Relaxed structures: TiN

A uniaxial stress strained TiN along [111]. Positive strain is tensile. The atoms and the rest of the lattice relaxed, so that the only stress is the imposed one.

TiN (Fm-3m), relaxed in optB88-vdW (VASP):
{"group": "Fm-3m", "cell": {"a": 4.245}, "sites": [["N", "4b", 0, 0, 0.5], ["Ti", "4a", 0, 0, 0]]}

TiN (Fm-3m), +0.8% uniaxial strain along [111], relaxed in PBEsol (our DFT code):
{"group": "R-3m", "cell": {"a": 2.966, "c": 7.34}, "sites": [["N", "3b", 0, 0, 0.5], ["Ti", "3a", 0, 0, 0]]}

TiN (Fm-3m), +0.8% uniaxial strain along [111], relaxed in optB88-vdW (VASP):
{"group": "R-3m", "cell": {"a": 2.996, "c": 7.412}, "sites": [["N", "3b", 0, 0, 0.5], ["Ti", "3a", 0, 0, 0]]}

TiN (Fm-3m), +0.8% uniaxial strain along [111], relaxed in r2SCAN (our DFT code):
{"group": "R-3m", "cell": {"a": 2.987, "c": 7.39}, "sites": [["N", "3b", 0, 0, 0.5], ["Ti", "3a", 0, 0, 0]]}

TiN (Fm-3m), +1.6% uniaxial strain along [111], relaxed in PBEsol (our DFT code):
{"group": "R-3m", "cell": {"a": 2.96, "c": 7.398}, "sites": [["N", "3b", 0, 0, 0.5], ["Ti", "3a", 0, 0, 0]]}

TiN (Fm-3m), +1.6% uniaxial strain along [111], relaxed in optB88-vdW (VASP):
{"group": "R-3m", "cell": {"a": 2.99, "c": 7.471}, "sites": [["N", "3b", 0, 0, 0.5], ["Ti", "3a", 0, 0, 0]]}

TiN (Fm-3m), +1.6% uniaxial strain along [111], relaxed in r2SCAN (our DFT code):
{"group": "R-3m", "cell": {"a": 2.981, "c": 7.449}, "sites": [["N", "3b", 0, 0, 0.5], ["Ti", "3a", 0, 0, 0]]}

TiN (Fm-3m), +2.4% uniaxial strain along [111], relaxed in PBEsol (our DFT code):
{"group": "R-3m", "cell": {"a": 2.954, "c": 7.456}, "sites": [["N", "3b", 0, 0, 0.5], ["Ti", "3a", 0, 0, 0]]}

TiN (Fm-3m), +2.4% uniaxial strain along [111], relaxed in optB88-vdW (VASP):
{"group": "R-3m", "cell": {"a": 2.984, "c": 7.53}, "sites": [["N", "3b", 0, 0, 0.5], ["Ti", "3a", 0, 0, 0]]}

TiN (Fm-3m), +2.4% uniaxial strain along [111], relaxed in r2SCAN (our DFT code):
{"group": "R-3m", "cell": {"a": 2.975, "c": 7.507}, "sites": [["N", "3b", 0, 0, 0.5], ["Ti", "3a", 0, 0, 0]]}

TiN (Fm-3m), +2.4% uniaxial strain along [111], other dimensions held, relaxed in PBEsol (our DFT code):
{"group": "R-3m", "cell": {"a": 2.973, "c": 7.456}, "sites": [["N", "3b", 0, 0, 0.5], ["Ti", "3a", 0, 0, 0]]}

TiN (Fm-3m), +2.4% uniaxial strain along [111], other dimensions held, relaxed in optB88-vdW (VASP):
{"group": "R-3m", "cell": {"a": 3.002, "c": 7.53}, "sites": [["N", "3b", 0, 0, 0.5], ["Ti", "3a", 0, 0, 0]]}

TiN (Fm-3m), +2.4% uniaxial strain along [111], other dimensions held, relaxed in r2SCAN (our DFT code):
{"group": "R-3m", "cell": {"a": 2.993, "c": 7.507}, "sites": [["N", "3b", 0, 0, 0.5], ["Ti", "3a", 0, 0, 0]]}
